Computed properties of CdCrO2 (P4/mmm)

This crystal was modelled from CdSnO2 (P4mm; itself made from SnO by substitution) by replacing Sn by Cr.

How was it computed?
Structure relaxed by rev-vdW-DF2 in the program VASP.

Computing times, on virtual CPUs of a shared server
Method | k-points | One run
rev-vdW-DF2 (VASP) | 9×9×8 | 1.7 min on 1 CPU
One run is the wall time to compute the 4-atom cell from scratch, at fixed geometry with those k-points, plus any analysis of its bands, orbitals and charges, which differs between methods.

The cell's proportions changed by 32% as it relaxed. A machine-learned potential finds that this structure, once disturbed, distorts and gains at least 162 meV per atom. The density of states is a broadened average over interpolated bands, and can be 20% or more from the value at the Fermi level itself. rev-vdW-DF2: This metal's phonons change too much with the k-mesh or smearing to give. rev-vdW-DF2 often misses the gap of magnetic compounds like this one. The Fermi velocity is from interpolated bands, which at times puts it 10 to 20% too low. Bulk CdCrO2 was computed with parallel spins. At its relaxed geometry under rev-vdW-DF2, the lower of two antiparallel starts ends about 285 meV per magnetic atom lower, so the moment, gap and stability given are not the ground state's.

Where are the atoms?
data_CdCrO2
_symmetry_space_group_name_H-M 'P4/mmm'
_symmetry_Int_Tables_number 123
_cell_length_a 3.889
_cell_length_b 3.889
_cell_length_c 3.21
_cell_angle_alpha 90
_cell_angle_beta 90
_cell_angle_gamma 90
loop_
_atom_site_label
_atom_site_fract_x
_atom_site_fract_y
_atom_site_fract_z
O1 0 0.5 0.5
Cd1 0 0 0
Cr1 0.5 0.5 0.5

What does the calculation predict?
Property | rev-vdW-DF2
Formation energy (eV/atom) | −1.219
Spin moment per atom (μB) | 0.79
Volume per atom (Å³) | 12.13
Density of states at E_F (states/eV per atom) | 0.61
Mean Fermi velocity (10⁵ m/s) | 2.4

It has no band gap in rev-vdW-DF2, and the states at the Fermi level are mainly Cr d.

What is known of its stability?
At 0 K, rev-vdW-DF2 finds it unstable in this magnetic order.